Relaxed structures: InAl2PSb2

Superlattices of InAl2PSb2 and BAl2PSb2 were built with (001) interfaces. Each has n planes of In and then n of B, and n was varied. Indices refer to the conventional cell of the ordered crystal (Imm2). Each stands free: its atoms and lattice relaxed, so the two kinds of layer share one in-plane lattice. The two pure crystals are given unstrained, in the same structure.

InBAl4P2Sb4 (Pmm2), 1 + 1 superlattice, unstable to distortion according to a learned potential, relaxed in PBEsol:
{"group": "Pmm2", "cell": {"a": 4.094, "b": 12.48, "c": 5.826}, "sites": [["Al", "2g", 0, 0.3334, 0.9866], ["Al", "2h", 0.5, 0.1337, 0.4738], ["B", "1a", 0, 0, 0.0127], ["In", "1d", 0.5, 0.5, 0.538], ["P", "1b", 0, 0.5, 0.7921], ["P", "1c", 0.5, 0, 0.1851], ["Sb", "2g", 0, 0.1433, 0.763], ["Sb", "2h", 0.5, 0.3201, 0.2626]]}

InBAl4P2Sb4 (Pmm2), 2 + 2 superlattice, unstable to distortion according to a learned potential, relaxed in r2SCAN:
{"group": "Pmm2", "cell": {"a": 4.141, "b": 12.397, "c": 11.804}, "sites": [["Al", "2g", 0, 0.3464, 0.477], ["Al", "2g", 0, 0.3502, 0.0064], ["Al", "2h", 0.5, 0.15, 0.2268], ["Al", "2h", 0.5, 0.1553, 0.7567], ["B", "1a", 0, 0, 0.0065], ["B", "1d", 0.5, 0.5, 0.2631], ["In", "1a", 0, 0, 0.5204], ["In", "1d", 0.5, 0.5, 0.7593], ["P", "1b", 0, 0.5, 0.3554], ["P", "1b", 0, 0.5, 0.884], ["P", "1c", 0.5, 0, 0.0979], ["P", "1c", 0.5, 0, 0.6454], ["Sb", "2g", 0, 0.1568, 0.8975], ["Sb", "2g", 0, 0.1641, 0.3614], ["Sb", "2h", 0.5, 0.324, 0.6148], ["Sb", "2h", 0.5, 0.3518, 0.1433]]}

InBAl4P2Sb4 (Pmm2), 2 + 2 superlattice, unstable to distortion according to a learned potential, relaxed in PBEsol:
{"group": "Pmm2", "cell": {"a": 4.098, "b": 12.339, "c": 11.778}, "sites": [["Al", "2g", 0, 0.3472, 0.475], ["Al", "2g", 0, 0.3506, 0.0066], ["Al", "2h", 0.5, 0.1486, 0.2241], ["Al", "2h", 0.5, 0.1559, 0.7578], ["B", "1a", 0, 0, 0.0092], ["B", "1d", 0.5, 0.5, 0.2665], ["In", "1a", 0, 0, 0.5213], ["In", "1d", 0.5, 0.5, 0.7576], ["P", "1b", 0, 0.5, 0.3525], ["P", "1b", 0, 0.5, 0.8829], ["P", "1c", 0.5, 0, 0.0934], ["P", "1c", 0.5, 0, 0.6465], ["Sb", "2g", 0, 0.1564, 0.9], ["Sb", "2g", 0, 0.1633, 0.3614], ["Sb", "2h", 0.5, 0.3232, 0.6143], ["Sb", "2h", 0.5, 0.3528, 0.1459]]}

BAl2PSb2 (Imm2), relaxed in PBEsol:
{"group": "Imm2", "cell": {"a": 3.852, "b": 11.967, "c": 5.709}, "sites": [["Al", "4d", 0, 0.3525, 0.0256], ["B", "2a", 0, 0, 0.9684], ["P", "2b", 0, 0.5, 0.2999], ["Sb", "4d", 0, 0.1499, 0.2152]]}
